Relaxed structures: GeHfO4

In GeHfO4, one O atom in 24 (site 1 of 2) was replaced by H, N or As. All runs used one cell of 36 atoms, in which the atoms and the lattice relaxed.

GeHfO4 (P63mc), relaxed in PBEsol:
{"group": "P6_3mc", "cell": {"a": 5.987, "c": 9.763}, "sites": [["Ge", "2b", "1/3", "2/3", 0.0624], ["Hf", "2b", "1/3", "2/3", 0.4378], ["O", "2b", "1/3", "2/3", 0.2407], ["O", "6c", 0.017, 0.5085, 0.003]]}

H substituting for O (site 1 of 2) in GeHfO4 (P63mc), 1 in 24, spin-polarized, relaxed in PBEsol:
36
Lattice="-0.0069 -0.004 9.8004 -0.0163 10.3945 -0.0043 -8.9937 5.2113 0.0043" pbc="T T T"
O -7.544 7.882 0.028
O -4.398 7.877 0.006
O -8.96 10.334 0.028
O -7.391 13.06 0.006
O -4.539 2.733 0.094
O -6 5.159 0.068
O -1.552 7.82 0.064
O -2.922 10.299 0.089
Ge -0.046 3.442 0.585
Ge -6.004 3.522 0.643
Ge -2.972 8.636 0.639
O -6.033 3.5 2.381
O -3.005 8.622 2.377
O -8.939 8.711 2.362
Hf -3.02 8.647 4.302
Hf -8.988 8.682 4.278
Hf -6.035 13.869 4.302
O -1.596 2.547 4.834
O -0.025 5.28 4.943
O -4.594 7.745 4.939
O -7.437 7.751 4.947
O -3.034 10.475 4.915
O -4.459 12.942 4.915
O -7.603 12.957 4.939
O -6.012 5.284 4.96
O -1.449 7.747 4.956
Ge -2.999 1.736 5.452
Ge -6.018 6.931 5.528
Ge -0.026 6.919 5.524
O -2.944 1.768 7.203
O -6.008 6.936 7.267
O -0.017 6.925 7.262
Hf -3.24 12.001 9.085
Hf -5.993 6.962 9.194
Hf -8.981 12.136 9.194
H -1.48 2.613 9.799

As substituting for O (site 1 of 2) in GeHfO4 (P63mc), 1 in 24, spin-polarized, relaxed in PBEsol:
36
Lattice="0.0692 0.0399 9.3828 -0.0126 10.3567 0.0424 -8.9629 5.1892 -0.0424" pbc="T T T"
O -5.516 5.376 0.082
O -1.107 8.074 0.125
O -4.173 2.898 0.318
O -2.581 10.476 0.361
Ge -5.708 3.715 0.546
O -6.977 8.144 0.515
Ge -8.606 8.85 0.545
O -8.403 10.614 0.515
Ge -2.641 8.738 0.588
O -0.321 3.269 2.172
O -6.164 3.661 2.223
O -2.915 8.37 2.266
Hf -0.324 3.268 4.105
Hf -3.199 8.399 4.166
Hf -6.293 13.758 4.166
O -4.85 7.472 4.515
O -7.921 12.792 4.515
O -1.916 2.348 4.728
O -0.324 5.1 4.697
O -7.7 7.541 4.655
O -3.342 10.236 4.718
O -4.773 12.716 4.718
O -6.305 5.097 5.05
O -1.742 7.53 5.093
Ge -0.226 6.708 5.349
Ge -6.259 6.822 5.307
Ge -3.366 11.875 5.283
O -6.14 7.185 7.009
O -8.815 11.818 7.009
O -3.459 11.822 7.037
As -0.656 3.076 7.942
Hf -2.87 1.797 8.773
Hf -5.591 7.234 8.854
Hf -8.498 12.269 8.854
O -3.867 8.121 9.01
O -6.868 13.319 9.01
